Relaxed structures: AlP

In AlP, a fraction x of the P atoms was replaced by Sb. Every composition used one cell of 12 atoms with 6 of these sites, and the atoms and the lattice relaxed.

Al3SbP2 (Cc), relaxed in PBE (VASP):
{"group": "Cc", "cell": {"a": 7.018, "b": 12.181, "c": 7.003, "beta": 109.2}, "sites": [["Al", "4a", 0.0654, 0.1004, 0.4802], ["Al", "4a", 0.074, 0.2635, 0.0079], ["Al", "4a", 0.1097, 0.4187, 0.5109], ["P", "4a", 0.2077, 0.4168, 0.8751], ["P", "4a", 0.2095, 0.257, 0.374], ["Sb", "4a", 0.2086, 0.0849, 0.8769]]}

Al2SbP (Cm), relaxed in PBE (VASP):
{"group": "Cm", "cell": {"a": 7.163, "b": 12.44, "c": 7.147, "beta": 109.1}, "sites": [["Al", "2a", 0.3059, 0.5, 0.4861], ["Al", "2a", 0.3588, 0, 0.012], ["Al", "4b", 0.3153, 0.3176, 0.9812], ["Al", "4b", 0.351, 0.1516, 0.5188], ["P", "2a", 0.4566, 0, 0.3736], ["P", "4b", 0.4588, 0.1611, 0.8758], ["Sb", "2a", 0.4586, 0.5, 0.8769], ["Sb", "4b", 0.4599, 0.328, 0.3748]]}

Al2SbP (Cm), relaxed in r2SCAN (VASP):
{"group": "Cm", "cell": {"a": 7.117, "b": 12.355, "c": 7.101, "beta": 109.13}, "sites": [["Al", "2a", 0.3064, 0.5, 0.4864], ["Al", "2a", 0.3585, 0, 0.0119], ["Al", "4b", 0.3156, 0.3179, 0.9815], ["Al", "4b", 0.3507, 0.1518, 0.5184], ["P", "2a", 0.4568, 0, 0.3737], ["P", "4b", 0.4588, 0.1612, 0.8757], ["Sb", "2a", 0.4587, 0.5, 0.877], ["Sb", "4b", 0.4598, 0.3281, 0.3749]]}

AlSb (F-43m), relaxed in PBE (VASP):
{"group": "F-43m", "cell": {"a": 6.232}, "sites": [["Al", "4c", 0.25, 0.25, 0.25], ["Sb", "4a", 0, 0, 0]]}
